Relaxed structures: MgSe

In MgSe, one Se atom in 27 was replaced by C or Sn. All runs used one cell of 54 atoms, in which the atoms and the lattice relaxed.

C substituting for Se in MgSe (Fm-3m), 1 in 27, spin-polarized, relaxed in r2SCAN:
{"group": "Fm-3m", "cell": {"a": 16.343}, "sites": [["C", "4b", 0, 0, 0.5], ["Mg", "4a", 0, 0, 0], ["Mg", "24e", 0, 0, 0.3468], ["Mg", "32f", 0.1668, 0.1668, 0.3332], ["Mg", "48h", 0, 0.165, 0.165], ["Se", "24e", 0, 0, 0.1681], ["Se", "32f", 0.1668, 0.1668, 0.1668], ["Se", "48i", 0, 0.166, 0.334]]}

C substituting for Se in MgSe (Fm-3m), 1 in 27, spin-polarized, relaxed in PBEsol:
{"group": "Fm-3m", "cell": {"a": 16.271}, "sites": [["C", "4b", 0, 0, 0.5], ["Mg", "4a", 0, 0, 0], ["Mg", "24e", 0, 0, 0.3502], ["Mg", "32f", 0.1668, 0.1668, 0.3332], ["Mg", "48h", 0, 0.1647, 0.1647], ["Se", "24e", 0, 0, 0.1689], ["Se", "32f", 0.1669, 0.1669, 0.1669], ["Se", "48i", 0, 0.1663, 0.3337]]}

Sn substituting for Se in MgSe (Fm-3m), 1 in 27, spin-polarized, relaxed in r2SCAN:
{"group": "Fm-3m", "cell": {"a": 16.49}, "sites": [["Mg", "4a", 0, 0, 0], ["Mg", "24e", 0, 0, 0.3257], ["Mg", "32f", 0.1666, 0.1666, 0.3334], ["Mg", "48h", 0, 0.1674, 0.1674], ["Se", "24e", 0, 0, 0.165], ["Se", "32f", 0.1666, 0.1666, 0.1666], ["Se", "48i", 0, 0.1675, 0.3325], ["Sn", "4b", 0, 0, 0.5]]}

Sn substituting for Se in MgSe (Fm-3m), 1 in 27, spin-polarized, relaxed in PBEsol:
{"group": "Fm-3m", "cell": {"a": 16.421}, "sites": [["Mg", "4a", 0, 0, 0], ["Mg", "24e", 0, 0, 0.3258], ["Mg", "32f", 0.1666, 0.1666, 0.3334], ["Mg", "48h", 0, 0.1674, 0.1674], ["Se", "24e", 0, 0, 0.1648], ["Se", "32f", 0.1667, 0.1667, 0.1667], ["Se", "48i", 0, 0.1674, 0.3326], ["Sn", "4b", 0, 0, 0.5]]}
